Relaxed structures: MnZn2CoSe4

A uniaxial stress strained MnZn2CoSe4 along [001]. Positive strain is tensile. The atoms and the rest of the lattice relaxed, so that the only stress is the imposed one.

MnZn2CoSe4 (P-42m), spin-polarized, relaxed in HSE06:
{"group": "P-42m", "cell": {"a": 5.797, "c": 5.783}, "sites": [["Co", "1d", 0.5, 0.5, 0], ["Mn", "1b", 0.5, 0.5, 0.5], ["Se", "4n", 0.2471, 0.2471, 0.2448], ["Zn", "2f", 0, 0.5, 0.5]]}

MnZn2CoSe4 (P-42m), spin-polarized, relaxed in HSE03:
{"group": "P-42m", "cell": {"a": 5.801, "c": 5.784}, "sites": [["Co", "1d", 0.5, 0.5, 0], ["Mn", "1b", 0.5, 0.5, 0.5], ["Se", "4n", 0.2471, 0.2471, 0.2446], ["Zn", "2f", 0, 0.5, 0.5]]}

MnZn2CoSe4 (P-42m), -0.75% uniaxial strain along [001], spin-polarized, relaxed in HSE06:
{"group": "P-42m", "cell": {"a": 5.806, "c": 5.74}, "sites": [["Co", "1d", 0.5, 0.5, 0], ["Mn", "1b", 0.5, 0.5, 0.5], ["Se", "4n", 0.2469, 0.2469, 0.244], ["Zn", "2f", 0, 0.5, 0.5]]}

MnZn2CoSe4 (P-42m), -0.75% uniaxial strain along [001], spin-polarized, relaxed in PBEsol (doubtful):
{"group": "P-42m", "cell": {"a": 5.672, "c": 5.253}, "sites": [["Co", "1d", 0.5, 0.5, 0], ["Mn", "1b", 0.5, 0.5, 0.5], ["Se", "4n", 0.2529, 0.2529, 0.2282], ["Zn", "2f", 0, 0.5, 0.5]]}

MnZn2CoSe4 (P-42m), -0.75% uniaxial strain along [001], spin-polarized, relaxed in r2SCAN:
{"group": "P-42m", "cell": {"a": 5.743, "c": 5.601}, "sites": [["Co", "1d", 0.5, 0.5, 0], ["Mn", "1b", 0.5, 0.5, 0.5], ["Se", "4n", 0.2443, 0.2443, 0.2379], ["Zn", "2f", 0, 0.5, 0.5]]}

MnZn2CoSe4 (P-42m), +0.75% uniaxial strain along [001], spin-polarized, relaxed in HSE06:
{"group": "P-42m", "cell": {"a": 5.788, "c": 5.827}, "sites": [["Co", "1d", 0.5, 0.5, 0], ["Mn", "1b", 0.5, 0.5, 0.5], ["Se", "4n", 0.2473, 0.2473, 0.2456], ["Zn", "2f", 0, 0.5, 0.5]]}

MnZn2CoSe4 (P-42m), +0.75% uniaxial strain along [001], spin-polarized, relaxed in PBEsol (doubtful):
{"group": "P-42m", "cell": {"a": 5.651, "c": 5.333}, "sites": [["Co", "1d", 0.5, 0.5, 0], ["Mn", "1b", 0.5, 0.5, 0.5], ["Se", "4n", 0.2532, 0.2532, 0.2295], ["Zn", "2f", 0, 0.5, 0.5]]}

MnZn2CoSe4 (P-42m), +0.75% uniaxial strain along [001], spin-polarized, relaxed in r2SCAN:
{"group": "P-42m", "cell": {"a": 5.721, "c": 5.686}, "sites": [["Co", "1d", 0.5, 0.5, 0], ["Mn", "1b", 0.5, 0.5, 0.5], ["Se", "4n", 0.2447, 0.2447, 0.2393], ["Zn", "2f", 0, 0.5, 0.5]]}

MnZn2CoSe4 (P-42m), +1.5% uniaxial strain along [001], spin-polarized, relaxed in HSE06:
{"group": "P-42m", "cell": {"a": 5.778, "c": 5.87}, "sites": [["Co", "1d", 0.5, 0.5, 0], ["Mn", "1b", 0.5, 0.5, 0.5], ["Se", "4n", 0.2475, 0.2475, 0.2464], ["Zn", "2f", 0, 0.5, 0.5]]}

MnZn2CoSe4 (P-42m), +1.5% uniaxial strain along [001], spin-polarized, relaxed in PBEsol (doubtful):
{"group": "P-42m", "cell": {"a": 5.641, "c": 5.372}, "sites": [["Co", "1d", 0.5, 0.5, 0], ["Mn", "1b", 0.5, 0.5, 0.5], ["Se", "4n", 0.2535, 0.2535, 0.2303], ["Zn", "2f", 0, 0.5, 0.5]]}

MnZn2CoSe4 (P-42m), +1.5% uniaxial strain along [001], spin-polarized, relaxed in r2SCAN:
{"group": "P-42m", "cell": {"a": 5.711, "c": 5.728}, "sites": [["Co", "1d", 0.5, 0.5, 0], ["Mn", "1b", 0.5, 0.5, 0.5], ["Se", "4n", 0.2448, 0.2448, 0.2402], ["Zn", "2f", 0, 0.5, 0.5]]}

MnZn2CoSe4 (P-42m), +1.5% uniaxial strain along [001], spin-polarized, relaxed in HSE03:
{"group": "P-42m", "cell": {"a": 5.782, "c": 5.872}, "sites": [["Co", "1d", 0.5, 0.5, 0], ["Mn", "1b", 0.5, 0.5, 0.5], ["Se", "4n", 0.2475, 0.2475, 0.2462], ["Zn", "2f", 0, 0.5, 0.5]]}

MnZn2CoSe4 (P-42m), +1.5% uniaxial strain along [001], other dimensions held, spin-polarized, relaxed in HSE06:
{"group": "P-42m", "cell": {"a": 5.797, "c": 5.87}, "sites": [["Co", "1d", 0.5, 0.5, 0], ["Mn", "1b", 0.5, 0.5, 0.5], ["Se", "4n", 0.2481, 0.2481, 0.2468], ["Zn", "2f", 0, 0.5, 0.5]]}

MnZn2CoSe4 (P-42m), +1.5% uniaxial strain along [001], other dimensions held, spin-polarized, relaxed in PBEsol (doubtful):
{"group": "P-42m", "cell": {"a": 5.662, "c": 5.372}, "sites": [["Co", "1d", 0.5, 0.5, 0], ["Mn", "1b", 0.5, 0.5, 0.5], ["Se", "4n", 0.2541, 0.2541, 0.2307], ["Zn", "2f", 0, 0.5, 0.5]]}

MnZn2CoSe4 (P-42m), +1.5% uniaxial strain along [001], other dimensions held, spin-polarized, relaxed in r2SCAN:
{"group": "P-42m", "cell": {"a": 5.732, "c": 5.728}, "sites": [["Co", "1d", 0.5, 0.5, 0], ["Mn", "1b", 0.5, 0.5, 0.5], ["Se", "4n", 0.2455, 0.2455, 0.2406], ["Zn", "2f", 0, 0.5, 0.5]]}
